Relaxed structures: Ti3Co2Cu

Biaxial strain was applied to Ti3Co2Cu in the (001) plane. Positive strain is tensile. The atoms and the rest of the lattice relaxed, so that the only stress is the imposed one.

Ti3Co2Cu (P4/mmm), spin-polarized, relaxed in r2SCAN:
{"group": "P4/mmm", "cell": {"a": 3.015, "c": 9.05}, "sites": [["Co", "2h", 0.5, 0.5, 0.1661], ["Cu", "1d", 0.5, 0.5, 0.5], ["Ti", "1a", 0, 0, 0], ["Ti", "2g", 0, 0, 0.3277]]}

Ti3Co2Cu (P4/mmm), -3% biaxial strain in the (001) plane, spin-polarized, relaxed in r2SCAN:
{"group": "P4/mmm", "cell": {"a": 2.924, "c": 9.358}, "sites": [["Co", "2h", 0.5, 0.5, 0.163], ["Cu", "1d", 0.5, 0.5, 0.5], ["Ti", "1a", 0, 0, 0], ["Ti", "2g", 0, 0, 0.3254]]}

Ti3Co2Cu (P4/mmm), -3% biaxial strain in the (001) plane, spin-polarized, relaxed in PBEsol:
{"group": "P4/mmm", "cell": {"a": 2.863, "c": 9.489}, "sites": [["Co", "2h", 0.5, 0.5, 0.1569], ["Cu", "1d", 0.5, 0.5, 0.5], ["Ti", "1a", 0, 0, 0], ["Ti", "2g", 0, 0, 0.3202]]}

Ti3Co2Cu (P4/mmm), -1.5% biaxial strain in the (001) plane, spin-polarized, relaxed in r2SCAN:
{"group": "P4/mmm", "cell": {"a": 2.969, "c": 9.196}, "sites": [["Co", "2h", 0.5, 0.5, 0.1647], ["Cu", "1d", 0.5, 0.5, 0.5], ["Ti", "1a", 0, 0, 0], ["Ti", "2g", 0, 0, 0.3267]]}

Ti3Co2Cu (P4/mmm), -1.5% biaxial strain in the (001) plane, spin-polarized, relaxed in PBEsol:
{"group": "P4/mmm", "cell": {"a": 2.907, "c": 9.242}, "sites": [["Co", "2h", 0.5, 0.5, 0.1596], ["Cu", "1d", 0.5, 0.5, 0.5], ["Ti", "1a", 0, 0, 0], ["Ti", "2g", 0, 0, 0.3222]]}

Ti3Co2Cu (P4/mmm), +1.5% biaxial strain in the (001) plane, spin-polarized, relaxed in r2SCAN:
{"group": "P4/mmm", "cell": {"a": 3.06, "c": 8.909}, "sites": [["Co", "2h", 0.5, 0.5, 0.167], ["Cu", "1d", 0.5, 0.5, 0.5], ["Ti", "1a", 0, 0, 0], ["Ti", "2g", 0, 0, 0.3287]]}

Ti3Co2Cu (P4/mmm), +1.5% biaxial strain in the (001) plane, spin-polarized, relaxed in PBEsol:
{"group": "P4/mmm", "cell": {"a": 2.996, "c": 8.812}, "sites": [["Co", "2h", 0.5, 0.5, 0.1627], ["Cu", "1d", 0.5, 0.5, 0.5], ["Ti", "1a", 0, 0, 0], ["Ti", "2g", 0, 0, 0.3235]]}

Ti3Co2Cu (P4/mmm), +3% biaxial strain in the (001) plane, spin-polarized, relaxed in r2SCAN (doubtful):
{"group": "P4/mmm", "cell": {"a": 3.105, "c": 8.774}, "sites": [["Co", "2h", 0.5, 0.5, 0.1681], ["Cu", "1d", 0.5, 0.5, 0.5], ["Ti", "1a", 0, 0, 0], ["Ti", "2g", 0, 0, 0.3297]]}

Ti3Co2Cu (P4/mmm), +3% biaxial strain in the (001) plane, spin-polarized, relaxed in PBEsol:
{"group": "P4/mmm", "cell": {"a": 3.04, "c": 8.614}, "sites": [["Co", "2h", 0.5, 0.5, 0.1641], ["Cu", "1d", 0.5, 0.5, 0.5], ["Ti", "1a", 0, 0, 0], ["Ti", "2g", 0, 0, 0.3241]]}

Ti3Co2Cu (P4/mmm), +3% biaxial strain in the (001) plane, other dimensions held, spin-polarized, relaxed in r2SCAN (doubtful):
{"group": "P4/mmm", "cell": {"a": 3.105, "c": 9.054}, "sites": [["Co", "2h", 0.5, 0.5, 0.1674], ["Cu", "1d", 0.5, 0.5, 0.5], ["Ti", "1a", 0, 0, 0], ["Ti", "2g", 0, 0, 0.3285]]}

Ti3Co2Cu (P4/mmm), +3% biaxial strain in the (001) plane, other dimensions held, spin-polarized, relaxed in PBEsol:
{"group": "P4/mmm", "cell": {"a": 3.04, "c": 9.007}, "sites": [["Co", "2h", 0.5, 0.5, 0.1624], ["Cu", "1d", 0.5, 0.5, 0.5], ["Ti", "1a", 0, 0, 0], ["Ti", "2g", 0, 0, 0.3228]]}
